Relaxed structures: Pb3Si2O7

In Pb3Si2O7, every Si atom was replaced by Ge or Sn. Each began in the structure of Pb3Si2O7, and the atoms and the lattice relaxed within its symmetry.

Pb3Si2O7 (R-3c), relaxed in PBEsol:
{"group": "R-3c", "cell": {"a": 10.136, "c": 38.619}, "sites": [["O", "18e", 0, 0.3847, 0.75], ["O", "36f", 0.0421, 0.2005, 0.7075], ["O", "36f", 0.0444, 0.27, 0.1503], ["O", "36f", 0.0482, 0.4732, 0.5588], ["Pb", "6a", 0, 0, 0.25], ["Pb", "12c", 0, 0, 0.1598], ["Pb", "36f", 0.0286, 0.2718, 0.9617], ["Si", "36f", 0.0078, 0.4022, 0.0486]]}

Pb3Ge2O7 (R-3c), held on the lattice of Pb3Si2O7, relaxed in PBEsol:
{"group": "R-3c", "cell": {"a": 10.136, "c": 38.619}, "sites": [["Ge", "36f", 0.0153, 0.4077, 0.0483], ["O", "18e", 0, 0.4093, 0.75], ["O", "36f", 0.0475, 0.2671, 0.1544], ["O", "36f", 0.0515, 0.2041, 0.7097], ["O", "36f", 0.0634, 0.47, 0.5604], ["Pb", "6a", 0, 0, 0.25], ["Pb", "12c", 0, 0, 0.1622], ["Pb", "36f", 0.0209, 0.2573, 0.9598]]}
